Relaxed structures: HfPdIn

In HfPdIn, every Hf atom was replaced by Ti, Zr or Ta. Each began in the structure of HfPdIn, and the atoms and the lattice relaxed within its symmetry.

HfPdIn (Cmcm), relaxed in PBEsol:
{"group": "Cmcm", "cell": {"a": 4.401, "b": 11.388, "c": 4.454}, "sites": [["Hf", "4c", 0, 0.1017, 0.75], ["In", "4c", 0, 0.4057, 0.75], ["Pd", "4c", 0, 0.2458, 0.25]]}

HfPdIn (Cmcm), relaxed in r2SCAN+D3(BJ)-ATM:
{"group": "Cmcm", "cell": {"a": 4.425, "b": 11.396, "c": 4.477}, "sites": [["Hf", "4c", 0, 0.1019, 0.75], ["In", "4c", 0, 0.406, 0.75], ["Pd", "4c", 0, 0.2454, 0.25]]}

TiPdIn (Cmcm), spin-polarized, relaxed in PBEsol:
{"group": "Cmcm", "cell": {"a": 4.191, "b": 11.561, "c": 4.183}, "sites": [["In", "4c", 0, 0.4083, 0.25], ["Pd", "4c", 0, 0.2486, 0.75], ["Ti", "4c", 0, 0.0927, 0.25]]}

TiPdIn (Cmcm), spin-polarized, relaxed in r2SCAN+D3(BJ)-ATM:
{"group": "Cmcm", "cell": {"a": 4.266, "b": 11.424, "c": 4.225}, "sites": [["In", "4c", 0, 0.4071, 0.25], ["Pd", "4c", 0, 0.2472, 0.75], ["Ti", "4c", 0, 0.0913, 0.25]]}

ZrPdIn (Cmcm), relaxed in PBEsol:
{"group": "Cmcm", "cell": {"a": 4.422, "b": 11.422, "c": 4.486}, "sites": [["In", "4c", 0, 0.4047, 0.75], ["Pd", "4c", 0, 0.2449, 0.25], ["Zr", "4c", 0, 0.1016, 0.75]]}

ZrPdIn (Cmcm), relaxed in r2SCAN+D3(BJ)-ATM:
{"group": "Cmcm", "cell": {"a": 4.451, "b": 11.444, "c": 4.518}, "sites": [["In", "4c", 0, 0.405, 0.75], ["Pd", "4c", 0, 0.2444, 0.25], ["Zr", "4c", 0, 0.1019, 0.75]]}

TaPdIn (Cmcm), relaxed in PBEsol:
{"group": "Cmcm", "cell": {"a": 4.293, "b": 11.687, "c": 4.143}, "sites": [["In", "4c", 0, 0.4051, 0.25], ["Pd", "4c", 0, 0.2566, 0.75], ["Ta", "4c", 0, 0.0868, 0.25]]}

TaPdIn (Cmcm), relaxed in r2SCAN+D3(BJ)-ATM:
{"group": "Cmcm", "cell": {"a": 4.322, "b": 11.614, "c": 4.187}, "sites": [["In", "4c", 0, 0.4047, 0.25], ["Pd", "4c", 0, 0.2564, 0.75], ["Ta", "4c", 0, 0.0864, 0.25]]}

TiPdIn (Cmcm), held on the lattice of HfPdIn, spin-polarized, relaxed in r2SCAN:
{"group": "Cmcm", "cell": {"a": 4.44, "b": 11.424, "c": 4.494}, "sites": [["In", "4c", 0, 0.4036, 0.75], ["Pd", "4c", 0, 0.2451, 0.25], ["Ti", "4c", 0, 0.0942, 0.75]]}

TiPdIn (Cmcm), held on the lattice of HfPdIn, spin-polarized, relaxed in PBEsol:
{"group": "Cmcm", "cell": {"a": 4.402, "b": 11.386, "c": 4.454}, "sites": [["In", "4c", 0, 0.4059, 0.75], ["Pd", "4c", 0, 0.2438, 0.25], ["Ti", "4c", 0, 0.0999, 0.75]]}

TiPdIn (Cmcm), held on the lattice of HfPdIn, spin-polarized, relaxed in r2SCAN+D3(BJ)-ATM:
{"group": "Cmcm", "cell": {"a": 4.426, "b": 11.395, "c": 4.477}, "sites": [["In", "4c", 0, 0.4039, 0.75], ["Pd", "4c", 0, 0.2454, 0.25], ["Ti", "4c", 0, 0.094, 0.75]]}
